AgMoP2Se6 (C2)

This crystal was built from AgCrP2Se6 (C2) by replacing Cr by Mo.

rev-vdW-DF2: plane-wave DFT (VASP), gave the structure
PBE0: hybrid DFT (VASP), at the rev-vdW-DF2 geometry
r2SCAN+rVV10: meta-GGA DFT (VASP), relaxed for itself

Computing times, on virtual CPUs of a shared server
Method | k-points | One run
rev-vdW-DF2 (VASP) | 6×6×5 | 3.5 min on 16 CPUs
r2SCAN+rVV10 (VASP) | 6×6×5 | 5.8 min on 16 CPUs
PBE0 (VASP) | 3×3×3 | 7.7 min on 16 CPUs
One run is the wall time to compute the 10-atom cell from scratch, at fixed geometry with those k-points, plus any analysis of its bands, orbitals and charges, which differs between methods.

The PBE0 k-mesh misses a band edge, which was reached by a step of 0.17 eV along the rev-vdW-DF2 bands. The formation energy's elemental references include orthorhombic P. The spins were started parallel, and another order may lie lower.

{"space_group": "C2 (No. 5)", "abc_angstrom": [6.396, 11.108, 6.988], "angles": [90, 106.88, 90], "sites": [["P", "4c", 0.0523, 0.0001, 0.1667], ["Mo", "2a", 0, 0.3321, 0], ["Se", "4c", 0.2283, 0.3395, 0.743], ["Se", "4c", 0.2261, 0.1751, 0.2604], ["Se", "4c", 0.2434, 0.4848, 0.2555], ["Ag", "2a", 0, 0.6691, 0]]}

Ag has 6 Se at 2.83 to 2.87 Å; Mo has 6 Se at 2.62 to 2.63 Å.

Band gap (eV): rev-vdW-DF2 gives 0.19, PBE0 gives 2.19, r2SCAN+rVV10 gives 0.93
Formation energy (eV/atom): rev-vdW-DF2 gives −0.097
Spin moment per atom (μB): rev-vdW-DF2 gives 0.30, PBE0 gives 0.30, r2SCAN+rVV10 gives 0.30
Volume per atom (Å³): rev-vdW-DF2 gives 23.75, r2SCAN+rVV10 gives 23.86

The rev-vdW-DF2 gap is so narrow that the bands may be crossed or inverted.